Crystal record: Hf5Zr2N7 (I4/mmm)

The starting structure is that of HfN (Fm-3m), with 2/7 of the Hf replaced by Zr in one ordered arrangement.

How was it computed?
We optimised the atoms and lattice with plane-wave r2SCAN in our DFT code, keeping the symmetry. For comparison we relaxed it with PBEsol (our DFT code) and the machine-learned potential MACE-MPA-0.

Computing times, on virtual CPUs of a shared Intel Xeon server
Method | k-points | One run
r2SCAN (our DFT code) | 9×9×9 | 1.8 min on 4 CPUs
r2SCAN (VASP) | 9×9×9 | not given
PBEsol (our DFT code) | 9×9×9 | 95 s on 4 CPUs
r2SCAN+SOC (our DFT code) | 9×9×9 | 75 s on 16 CPUs
HSE06 (our DFT code) | 9×9×9 | 2 min on 16 CPUs
MACE-MPA-0 | n/a | under 1 s on 1 CPU
One run is the wall time to compute the 14-atom cell from scratch, at fixed geometry with those k-points, plus any analysis of its bands, orbitals and charges, which differs between methods.

The density of states is a broadened average over interpolated bands, and can be 20% or more from the value at the Fermi level itself.

Where are the atoms?
The crystal is tetragonal (I4/mmm). Its primitive cell in extended XYZ format, in Å:
14
Lattice="0 -3.213 0 -3.213 0 0 1.6065 -1.6065 -15.8951" pbc="T T T"
N 0 -3.213 -11.356
N -1.607 -1.607 -13.659
N -1.607 -1.607 0
N 0 -3.213 -2.236
N -1.607 -1.607 -4.539
N 0 -3.213 -6.85
N -1.607 -1.607 -9.045
Zr -1.607 -1.607 -11.359
Zr 0 -3.213 -4.536
Hf 0 -3.213 -9.106
Hf 0 -3.213 -13.608
Hf 0 0 0
Hf -1.607 -1.607 -2.287
Hf -1.607 -1.607 -6.789

What does the calculation predict?
Property | Method and value
Formation energy (eV/atom) | r2SCAN gives −1.902, PBEsol gives −1.897, MACE-MPA-0 gives −1.796
Bulk modulus (GPa) | PBEsol gives 280, MACE-MPA-0 gives 273
Density of states within 0.4 eV of E_F (states/eV per atom) | r2SCAN gives 0.30, PBEsol gives 0.30
Shear modulus (GPa) | PBEsol gives 172, MACE-MPA-0 gives 127

All-electron PBEsol in the program Elk has no result, as it failed a test of convergence.

What is known of its stability?
At 0 K, PBEsol finds no imaginary vibration at the zone centre.